Crystal record: La2Au4Zn2AlGa (C222)

This crystal was derived from LaAu2ZnAl (I-4m2) by replacing 50% of the Al by Ga in an ordered pattern. Relaxed with PBEsol (GPAW) in place of PBEsol (our DFT code), this cell has proportions that differ by 3%, so its geometry is uncertain.

The geometry is from r2SCAN (our DFT code, 500 eV cutoff) under symmetry constraints. Values from the hybrid HSE06 (our DFT code), PBEsol (our DFT code) and the machine-learned potential MACE-MPA-0 follow a separate relaxation.

Computing times, on virtual CPUs of a shared AMD EPYC server
Method | k-points | One run
r2SCAN (our DFT code) | 9×8×9 | 3 min on 2 CPUs
PBEsol (our DFT code) | 9×8×9 | 2.3 min on 2 CPUs
r2SCAN+SOC (our DFT code) | 9×8×9 | 2.5 min on 16 CPUs
HSE06 (our DFT code) | 9×8×9 | 1.8 min on 16 CPUs
MACE-MPA-0 | n/a | under 1 s on 1 CPU
One run is the wall time to compute the 10-atom cell from scratch, at fixed geometry with those k-points, plus any analysis of its bands, orbitals and charges, which differs between methods.

HSE06 tends to make a metal's bands too wide and its moments too large, so a GGA is often nearer to measurement. The density of states is a broadened average over interpolated bands, and can be 20% or more from the value at the Fermi level itself. The k-mesh alone changes the proportions of a cell here by 0.9%, so axial ratios and single lattice constants are uncertain by about that much.

Property | r2SCAN | HSE06 | PBEsol | MACE-MPA-0
Formation energy (eV/atom) | −0.692 | −0.663 | −0.630 | −0.634
Volume per atom (Å³) | 21.00 | 21.22 | 20.49 | 21.44
Bulk modulus (GPa) | n/a | n/a | n/a | 80
Density of states within 0.4 eV of E_F (states/eV per atom) | 0.58 | 0.52 | 0.61 | n/a

It has no band gap in r2SCAN. It has none in HSE06 either.

At 0 K, r2SCAN finds a vibration that is very soft or unstable.

{"space_group": "C222 (No. 21)", "abc_angstrom": [6.16, 11.148, 6.115], "angles": [90, 90, 90], "sites": [["Ga", "2b", 0, 0.5, 0], ["Al", "2d", 0, 0, 0.5], ["Zn", "2a", 0, 0, 0], ["Zn", "2c", 0, 0.5, 0.5], ["La", "4k", 0.25, 0.75, 0.2476], ["Au", "8l", 0.2463, 0.1265, 0.2538]]}